Relaxed structures: LaY

Shear strain was applied to LaY between [1-100] and [11-20]. The strain is the decrease of the right angle between them, in hundredths of a radian. Only the atoms relaxed in the strained cells.

LaY (P3m1), +0.75% shear strain between [1-100] and [11-20], relaxed in r2SCAN:
4
Lattice="3.2093 1.8609 0 -3.1954 1.8369 0 0 0 11.8797" pbc="T T T"
La -1.06 1.855 2.944
La 0 0.004 6.002
Y 1.074 1.84 8.95
Y 0.014 3.697 11.803

LaY (P3m1), +0.75% shear strain between [1-100] and [11-20], relaxed in PBE:
4
Lattice="3.1924 1.8511 0 -3.1786 1.8272 0 0 0 11.8592" pbc="T T T"
La -1.055 1.845 2.935
La 0 0.002 5.995
Y 1.069 1.833 8.941
Y 0.014 3.678 11.777

LaY (P3m1), +1.5% shear strain between [1-100] and [11-20], relaxed in r2SCAN:
4
Lattice="3.2162 1.8729 0 -3.1885 1.8249 0 0 0 11.8797" pbc="T T T"
La -1.053 1.862 2.944
La 0 0.008 6.002
Y 1.081 1.831 8.95
Y 0.028 3.695 11.803

LaY (P3m1), +1.5% shear strain between [1-100] and [11-20], relaxed in PBE:
4
Lattice="3.1993 1.8631 0 -3.1717 1.8153 0 0 0 11.8592" pbc="T T T"
La -1.048 1.85 2.935
La 0 0.004 5.995
Y 1.076 1.826 8.941
Y 0.028 3.677 11.776

LaY (P3m1), +2.25% shear strain between [1-100] and [11-20], relaxed in r2SCAN:
4
Lattice="3.2231 1.8849 0 -3.1816 1.8129 0 0 0 11.8797" pbc="T T T"
La -1.045 1.868 2.944
La -0.001 0.011 6.003
Y 1.088 1.822 8.95
Y 0.041 3.694 11.802

LaY (P3m1), +2.25% shear strain between [1-100] and [11-20], relaxed in PBE:
4
Lattice="3.2062 1.875 0 -3.1648 1.8033 0 0 0 11.8592" pbc="T T T"
La -1.041 1.855 2.935
La 0 0.006 5.996
Y 1.082 1.82 8.941
Y 0.041 3.676 11.776
